Relaxed structures: BaMnRhP2

In BaMnRhP2, every Mn atom was replaced by Fe or Ni. Each began in the structure of BaMnRhP2, and the atoms and the lattice relaxed within its symmetry.

BaMnRhP2 (I-4m2), relaxed in LDA (VASP):
{"group": "I-4m2", "cell": {"a": 3.892, "c": 11.993}, "sites": [["Ba", "2a", 0, 0, 0], ["Mn", "2d", 0, 0.5, 0.75], ["P", "4e", 0, 0, 0.3455], ["Rh", "2c", 0, 0.5, 0.25]]}

BaMnRhP2 (I-4m2), relaxed in MS-B86bl (VASP):
{"group": "I-4m2", "cell": {"a": 3.941, "c": 12.372}, "sites": [["Ba", "2a", 0, 0, 0], ["Mn", "2d", 0, 0.5, 0.75], ["P", "4e", 0, 0, 0.343], ["Rh", "2c", 0, 0.5, 0.25]]}

BaMnRhP2 (I-4m2), relaxed in r2SCAN+rVV10 (our DFT code):
{"group": "I-4m2", "cell": {"a": 3.926, "c": 12.272}, "sites": [["Ba", "2a", 0, 0, 0], ["Mn", "2d", 0, 0.5, 0.75], ["P", "4e", 0, 0, 0.3432], ["Rh", "2c", 0, 0.5, 0.25]]}

BaMnRhP2 (I-4m2), relaxed in AM05 (SIESTA):
{"group": "I-4m2", "cell": {"a": 3.929, "c": 12.065}, "sites": [["Ba", "2a", 0, 0, 0], ["Mn", "2d", 0, 0.5, 0.75], ["P", "4e", 0, 0, 0.3459], ["Rh", "2c", 0, 0.5, 0.25]]}

BaFeRhP2 (I-4m2), relaxed in LDA (VASP):
{"group": "I-4m2", "cell": {"a": 3.824, "c": 12.286}, "sites": [["Ba", "2a", 0, 0, 0], ["Fe", "2d", 0, 0.5, 0.75], ["P", "4e", 0, 0, 0.3466], ["Rh", "2c", 0, 0.5, 0.25]]}

BaFeRhP2 (I-4m2), relaxed in AM05 (SIESTA):
{"group": "I-4m2", "cell": {"a": 3.865, "c": 12.319}, "sites": [["Ba", "2a", 0, 0, 0], ["Fe", "2d", 0, 0.5, 0.75], ["P", "4e", 0, 0, 0.3471], ["Rh", "2c", 0, 0.5, 0.25]]}

BaNiRhP2 (I-4m2), relaxed in LDA (VASP):
{"group": "I-4m2", "cell": {"a": 3.85, "c": 12.237}, "sites": [["Ba", "2a", 0, 0, 0], ["Ni", "2d", 0, 0.5, 0.75], ["P", "4e", 0, 0, 0.3493], ["Rh", "2c", 0, 0.5, 0.25]]}

BaNiRhP2 (I-4m2), relaxed in MS-B86bl (VASP):
{"group": "I-4m2", "cell": {"a": 3.941, "c": 12.423}, "sites": [["Ba", "2a", 0, 0, 0], ["Ni", "2d", 0, 0.5, 0.75], ["P", "4e", 0, 0, 0.3456], ["Rh", "2c", 0, 0.5, 0.25]]}

BaNiRhP2 (I-4m2), relaxed in r2SCAN+rVV10 (our DFT code):
{"group": "I-4m2", "cell": {"a": 3.922, "c": 12.352}, "sites": [["Ba", "2a", 0, 0, 0], ["Ni", "2d", 0, 0.5, 0.75], ["P", "4e", 0, 0, 0.346], ["Rh", "2c", 0, 0.5, 0.25]]}

BaNiRhP2 (I-4m2), relaxed in AM05 (SIESTA):
{"group": "I-4m2", "cell": {"a": 3.923, "c": 12.138}, "sites": [["Ba", "2a", 0, 0, 0], ["Ni", "2d", 0, 0.5, 0.75], ["P", "4e", 0, 0, 0.3488], ["Rh", "2c", 0, 0.5, 0.25]]}
